Relaxed structures: VCrSe2

Films of VCrSe2 with (10-10) faces were cut to different thicknesses. Each has the bulk's composition, and bare surfaces. The in-plane lattice was held at the bulk's, and all atoms relaxed.

The (10-10) surface of VCrSe2 (P-3m1), 6.3 Å film, spin-polarized, not the ground state, relaxed in PBEsol (VASP):
8
Lattice="3.6312 0 0 0 5.8015 0 0 0 18.2412" pbc="T T F"
Se 0 1.275 6.563
Cr 1.816 2.727 7.583
V 1.816 0.113 7.974
Se 0 4.257 8.357
Se 1.816 1.544 9.884
V 0 5.688 10.267
Cr 0 3.075 10.658
Se 1.816 4.527 11.679

The (10-10) surface of VCrSe2 (P-3m1), 12.6 Å film, spin-polarized, not the ground state, relaxed in PBEsol (VASP) (doubtful):
16
Lattice="3.6312 0 0 0 5.8015 0 0 0 24.5307" pbc="T T F"
Se 0 1.281 6.56
Cr 1.816 2.809 7.517
V 1.816 0.077 7.944
Se 0 4.252 8.529
Se 1.816 1.582 9.804
V 0 0.025 10.457
Cr 0 3.02 10.856
Se 1.816 4.522 11.777
Se 0 1.28 12.753
Cr 1.816 2.781 13.675
V 1.816 5.777 14.074
Se 0 4.219 14.727
Se 1.816 1.55 16.001
V 0 5.724 16.586
Cr 0 2.992 17.014
Se 1.816 4.521 17.97
